Relaxed structures: YN

In YN, one Y atom in 27 was replaced by Sr, Zr or La. All runs used one cell of 54 atoms, in which the atoms and the lattice relaxed.

Sr substituting for Y in YN (Fm-3m), 1 in 27, relaxed in r2SCAN:
{"group": "Fm-3m", "cell": {"a": 14.728}, "sites": [["N", "4b", 0, 0, 0.5], ["N", "24e", 0, 0, 0.1748], ["N", "32f", 0.1667, 0.1667, 0.1667], ["N", "48i", 0, 0.1671, 0.3329], ["Sr", "4a", 0, 0, 0], ["Y", "24e", 0, 0, 0.3333], ["Y", "32f", 0.1666, 0.1666, 0.3334], ["Y", "48h", 0, 0.1668, 0.1668]]}

Sr substituting for Y in YN (Fm-3m), 1 in 27, relaxed in PBEsol:
{"group": "Fm-3m", "cell": {"a": 14.61}, "sites": [["N", "4b", 0, 0, 0.5], ["N", "24e", 0, 0, 0.1747], ["N", "32f", 0.1667, 0.1667, 0.1667], ["N", "48i", 0, 0.167, 0.333], ["Sr", "4a", 0, 0, 0], ["Y", "24e", 0, 0, 0.3334], ["Y", "32f", 0.1666, 0.1666, 0.3334], ["Y", "48h", 0, 0.1669, 0.1669]]}

Sr substituting for Y in YN (Fm-3m), 1 in 27, relaxed in HSE06:
{"group": "Fm-3m", "cell": {"a": 14.686}, "sites": [["N", "4b", 0, 0, 0.5], ["N", "24e", 0, 0, 0.1749], ["N", "32f", 0.1667, 0.1667, 0.1667], ["N", "48i", 0, 0.1671, 0.3329], ["Sr", "4a", 0, 0, 0], ["Y", "24e", 0, 0, 0.3333], ["Y", "32f", 0.1666, 0.1666, 0.3334], ["Y", "48h", 0, 0.1668, 0.1668]]}

Zr substituting for Y in YN (Fm-3m), 1 in 27, relaxed in r2SCAN:
{"group": "Fm-3m", "cell": {"a": 14.641}, "sites": [["N", "4b", 0, 0, 0.5], ["N", "24e", 0, 0, 0.1587], ["N", "32f", 0.1664, 0.1664, 0.1664], ["N", "48i", 0, 0.1664, 0.3336], ["Y", "24e", 0, 0, 0.3337], ["Y", "32f", 0.1667, 0.1667, 0.3333], ["Y", "48h", 0, 0.1663, 0.1663], ["Zr", "4a", 0, 0, 0]]}

Zr substituting for Y in YN (Fm-3m), 1 in 27, relaxed in PBEsol:
{"group": "Fm-3m", "cell": {"a": 14.523}, "sites": [["N", "4b", 0, 0, 0.5], ["N", "24e", 0, 0, 0.1589], ["N", "32f", 0.1664, 0.1664, 0.1664], ["N", "48i", 0, 0.1664, 0.3336], ["Y", "24e", 0, 0, 0.3336], ["Y", "32f", 0.1667, 0.1667, 0.3333], ["Y", "48h", 0, 0.1663, 0.1663], ["Zr", "4a", 0, 0, 0]]}

La substituting for Y in YN (Fm-3m), 1 in 27, relaxed in r2SCAN:
{"group": "Fm-3m", "cell": {"a": 14.737}, "sites": [["La", "4a", 0, 0, 0], ["N", "4b", 0, 0, 0.5], ["N", "24e", 0, 0, 0.1718], ["N", "32f", 0.1668, 0.1668, 0.1668], ["N", "48i", 0, 0.167, 0.333], ["Y", "24e", 0, 0, 0.3337], ["Y", "32f", 0.1667, 0.1667, 0.3333], ["Y", "48h", 0, 0.1678, 0.1678]]}

La substituting for Y in YN (Fm-3m), 1 in 27, relaxed in PBEsol:
{"group": "Fm-3m", "cell": {"a": 14.619}, "sites": [["La", "4a", 0, 0, 0], ["N", "4b", 0, 0, 0.5], ["N", "24e", 0, 0, 0.1717], ["N", "32f", 0.1668, 0.1668, 0.1668], ["N", "48i", 0, 0.1669, 0.3331], ["Y", "24e", 0, 0, 0.3338], ["Y", "32f", 0.1667, 0.1667, 0.3333], ["Y", "48h", 0, 0.1677, 0.1677]]}

La substituting for Y in YN (Fm-3m), 1 in 27, relaxed in HSE06:
{"group": "Fm-3m", "cell": {"a": 14.693}, "sites": [["La", "4a", 0, 0, 0], ["N", "4b", 0, 0, 0.5], ["N", "24e", 0, 0, 0.1717], ["N", "32f", 0.1668, 0.1668, 0.1668], ["N", "48i", 0, 0.167, 0.333], ["Y", "24e", 0, 0, 0.3336], ["Y", "32f", 0.1667, 0.1667, 0.3333], ["Y", "48h", 0, 0.1678, 0.1678]]}
